Relaxed structures: Ge6SiC

Films of Ge6SiC with (11-20) faces were cut to different thicknesses. Each has the bulk's composition, and bare surfaces. The in-plane lattice was held at the bulk's, and all atoms relaxed.

Ge6SiC (P3m1), relaxed in PBEsol:
{"group": "P3m1", "cell": {"a": 3.803, "c": 12.555}, "sites": [["C", "1a", 0, 0, 0.9093], ["Ge", "1a", 0, 0, 0.0671], ["Ge", "1a", 0, 0, 0.4108], ["Ge", "1b", "1/3", "2/3", 0.1427], ["Ge", "1b", "1/3", "2/3", 0.3364], ["Ge", "1c", "2/3", "1/3", 0.6679], ["Ge", "1c", "2/3", "1/3", 0.8651], ["Si", "1a", 0, 0, 0.6006]]}

The (11-20) surface of Ge6SiC (P3m1), 3.8 Å film, relaxed in PBEsol:
16
Lattice="12.5548 0 0 0 6.5868 0 0 0 14.9016" pbc="T T F"
Ge 10.588 1.501 6.077
Ge 7.272 3.269 6.158
Ge 4.076 5.119 6.19
Ge 8.439 1.479 7.239
Si 5.163 3.331 7.241
C 1.032 3.357 7.314
Ge 1.947 5.027 7.346
Ge 11.702 3.265 7.353
Ge 11.702 6.558 7.549
C 1.032 0.063 7.588
Ge 1.947 1.734 7.555
Si 5.163 0.038 7.661
Ge 8.439 4.772 7.663
Ge 4.076 1.826 8.711
Ge 7.272 6.562 8.743
Ge 10.588 4.794 8.825

The (11-20) surface of Ge6SiC (P3m1), 5.7 Å film, relaxed in PBEsol:
24
Lattice="12.5548 0 0 0 6.5868 0 0 0 16.8032" pbc="T T F"
Ge 7.444 3.59 5.949
Ge 10.877 0.933 6.053
Si 5.045 3.033 6.122
Ge 8.602 1.597 6.861
Ge 11.607 3.131 6.913
Ge 4.135 5.066 6.941
Ge 1.66 5.304 6.995
C 0.865 3.501 7.651
C 1.102 0.074 8.402
Si 5.149 0.092 8.402
Ge 11.661 0.377 8.402
Ge 1.974 1.958 8.402
Ge 4.41 2.411 8.402
Ge 8.002 4.019 8.402
Ge 10.373 4.676 8.402
Ge 7.516 6.538 8.402
C 0.865 3.501 9.152
Ge 1.66 5.304 9.808
Ge 8.602 1.597 9.942
Ge 11.607 3.131 9.89
Ge 4.135 5.066 9.863
Si 5.045 3.033 10.681
Ge 10.877 0.933 10.75
Ge 7.444 3.59 10.854

The (11-20) surface of Ge6SiC (P3m1), 7.6 Å film, relaxed in PBEsol:
32
Lattice="12.5548 0 0 0 6.5868 0 0 0 18.7048" pbc="T T F"
Ge 7.401 3.584 5.871
Ge 10.81 0.986 6.084
Ge 4.015 5.504 6.137
Ge 8.509 1.602 6.813
Si 5.178 3.556 6.839
Ge 11.756 3.115 6.85
C 1.014 3.378 7.279
Ge 1.884 5.1 7.332
Si 5.003 6.37 8.22
Ge 11.629 0.143 8.323
Ge 8.172 4.223 8.255
Ge 7.39 6.571 8.298
Ge 4.254 2.055 8.435
Ge 10.604 4.525 8.407
C 1.06 6.548 8.411
Ge 1.758 2.02 8.47
Ge 1.758 5.313 10.235
Ge 10.604 1.232 10.298
C 1.06 3.255 10.294
Ge 4.254 5.349 10.27
Ge 8.172 0.929 10.449
Ge 7.39 3.277 10.407
Ge 11.629 3.437 10.382
Si 5.003 3.076 10.485
C 1.014 0.085 11.425
Ge 1.884 1.807 11.373
Si 5.178 0.262 11.865
Ge 8.509 4.895 11.892
Ge 11.756 6.409 11.855
Ge 4.015 2.211 12.568
Ge 10.81 4.28 12.621
Ge 7.401 0.29 12.834

The (11-20) surface of Ge6SiC (P3m1), 9.5 Å film, relaxed in PBEsol:
40
Lattice="12.5548 0 0 0 6.5868 0 0 0 20.6064" pbc="T T F"
Ge 7.395 3.636 5.901
Ge 10.837 0.96 6.056
Ge 3.975 5.547 6.166
Ge 8.515 1.624 6.762
Ge 11.83 3.088 6.796
Si 5.146 3.593 6.852
C 1.061 3.371 7.303
Ge 1.917 5.09 7.433
Ge 8.256 4.277 8.222
Si 4.993 6.38 8.242
Ge 7.392 6.572 8.202
Ge 11.634 0.147 8.318
Ge 4.207 2.052 8.373
Ge 10.682 4.499 8.35
Ge 1.735 2.077 8.625
C 1.064 6.563 8.581
Ge 8.184 1.011 10.303
Ge 10.633 1.123 10.303
C 1.095 3.104 10.303
Si 5.03 3.21 10.303
Ge 7.402 3.314 10.303
Ge 11.657 3.316 10.303
Ge 1.634 5.445 10.303
Ge 4.182 5.435 10.303
Ge 1.735 2.077 11.982
C 1.064 6.563 12.025
Ge 4.207 2.052 12.233
Ge 11.634 0.147 12.289
Ge 10.682 4.499 12.256
Ge 8.256 4.277 12.385
Si 4.993 6.38 12.365
Ge 7.392 6.572 12.405
Ge 1.917 5.09 13.173
C 1.061 3.371 13.303
Ge 8.515 1.624 13.845
Ge 11.83 3.088 13.81
Si 5.146 3.593 13.754
Ge 3.975 5.547 14.441
Ge 10.837 0.96 14.55
Ge 7.395 3.636 14.706
